Relaxed structures: TiNbGe

In TiNbGe, every Nb atom was replaced by V or Zr. Each began in the structure of TiNbGe, and the atoms and the lattice relaxed within its symmetry.

TiNbGe (Ima2), relaxed in PBEsol (our DFT code):
{"group": "Ima2", "cell": {"a": 5.154, "b": 6.146, "c": 6.128}, "sites": [["Ge", "4a", 0, 0, 0.1589], ["Nb", "4b", 0.25, 0.6534, 0.3099], ["Ti", "4b", 0.25, 0.1573, 0.5003]]}

TiNbGe (Ima2), relaxed in optB86b-vdW (VASP):
{"group": "Ima2", "cell": {"a": 5.214, "b": 6.193, "c": 6.173}, "sites": [["Ge", "4a", 0, 0, 0.6593], ["Nb", "4b", 0.25, 0.1522, 0.3088], ["Ti", "4b", 0.25, 0.6571, 0.5008]]}

TiNbGe (Ima2), relaxed in r2SCAN+D3(BJ) (our DFT code):
{"group": "Ima2", "cell": {"a": 5.148, "b": 6.165, "c": 6.148}, "sites": [["Ge", "4a", 0, 0, 0.6589], ["Nb", "4b", 0.25, 0.1537, 0.3102], ["Ti", "4b", 0.25, 0.6577, 0.4998]]}

TiVGe (Ima2), relaxed in PBEsol (our DFT code):
{"group": "Ima2", "cell": {"a": 5.038, "b": 5.929, "c": 5.894}, "sites": [["Ge", "4a", 0, 0, 0.6501], ["Ti", "4b", 0.25, 0.6455, 0.5083], ["V", "4b", 0.25, 0.1595, 0.3105]]}

TiVGe (Ima2), relaxed in optB86b-vdW (VASP):
{"group": "Ima2", "cell": {"a": 5.106, "b": 5.966, "c": 5.93}, "sites": [["Ge", "4a", 0, 0, 0.65], ["Ti", "4b", 0.25, 0.6441, 0.5096], ["V", "4b", 0.25, 0.1587, 0.3095]]}

TiVGe (Ima2), relaxed in r2SCAN+D3(BJ) (our DFT code):
{"group": "Ima2", "cell": {"a": 5.024, "b": 5.942, "c": 5.906}, "sites": [["Ge", "4a", 0, 0, 0.1504], ["Ti", "4b", 0.25, 0.1466, 0.5075], ["V", "4b", 0.25, 0.6599, 0.3111]]}

TiZrGe (Ima2), relaxed in optB86b-vdW (VASP):
{"group": "Ima2", "cell": {"a": 5.275, "b": 6.433, "c": 6.409}, "sites": [["Ge", "4a", 0, 0, 0.6627], ["Ti", "4b", 0.25, 0.658, 0.4997], ["Zr", "4b", 0.25, 0.1493, 0.3066]]}

TiZrGe (Ima2), relaxed in r2SCAN+D3(BJ) (our DFT code):
{"group": "Ima2", "cell": {"a": 5.226, "b": 6.416, "c": 6.398}, "sites": [["Ge", "4a", 0, 0, 0.6622], ["Ti", "4b", 0.25, 0.6575, 0.4993], ["Zr", "4b", 0.25, 0.1507, 0.3075]]}

TiZrGe (Ima2), held on the lattice of TiNbGe, relaxed in r2SCAN (our DFT code):
{"group": "Ima2", "cell": {"a": 5.176, "b": 6.2, "c": 6.184}, "sites": [["Ge", "4a", 0, 0, 0.6635], ["Ti", "4b", 0.25, 0.6576, 0.5002], ["Zr", "4b", 0.25, 0.1475, 0.3053]]}

TiZrGe (Ima2), held on the lattice of TiNbGe, relaxed in PBEsol (our DFT code):
{"group": "Ima2", "cell": {"a": 5.154, "b": 6.146, "c": 6.128}, "sites": [["Ge", "4a", 0, 0, 0.664], ["Ti", "4b", 0.25, 0.6582, 0.5004], ["Zr", "4b", 0.25, 0.1464, 0.3046]]}

TiZrGe (Ima2), held on the lattice of TiNbGe, relaxed in optB86b-vdW (VASP):
{"group": "Ima2", "cell": {"a": 5.214, "b": 6.194, "c": 6.173}, "sites": [["Ge", "4a", 0, 0, 0.6642], ["Ti", "4b", 0.25, 0.6582, 0.5006], ["Zr", "4b", 0.25, 0.1459, 0.3042]]}

TiZrGe (Ima2), held on the lattice of TiNbGe, relaxed in r2SCAN+D3(BJ) (our DFT code):
{"group": "Ima2", "cell": {"a": 5.148, "b": 6.165, "c": 6.148}, "sites": [["Ge", "4a", 0, 0, 0.6637], ["Ti", "4b", 0.25, 0.6574, 0.5005], ["Zr", "4b", 0.25, 0.1469, 0.3048]]}
